Crystal record: ZrSnSe3Te (P3m1)

This crystal was derived from HfSnSe3Te (P3m1; itself made from HfSe2 by substitution) by replacing Hf by Zr.

The geometry is from PBE+D3(BJ) (VASP, 500 eV cutoff) under symmetry constraints.

Computing times, on virtual CPUs of a shared server
Method | k-points | One run
PBE+D3(BJ) (VASP) | 11×11×3 | 2.5 min on 1 CPU
r2SCAN+rVV10 (VASP) | 11×11×3 | 9.3 min on 1 CPU
One run is the wall time to compute the 6-atom cell from scratch, at fixed geometry with those k-points, plus any analysis of its bands, orbitals and charges, which differs between methods.

The density of states is a broadened average over interpolated bands, and can be 20% or more from the value at the Fermi level itself.

The crystal is trigonal, P3m1 (No. 156), with a = 3.823 Å, c = 12.359 Å. Its sites are Se 1c (2/3, 1/3, 0.3740), 1c (2/3, 1/3, 0.8636), 1b (1/3, 2/3, 0.6331); Sn 1a (0, 0, 0.5039); Te 1b (1/3, 2/3, 0.1396); Zr 1a (0, 0, 0.9858).

Method | Formation energy (eV/atom) | Volume per atom (Å³) | Density of states at E_F (states/eV per atom)
PBE+D3(BJ) | −0.741 | 26.08 | 0.15

It has no band gap in PBE+D3(BJ), and the states at the Fermi level are mainly Zr d and Se p.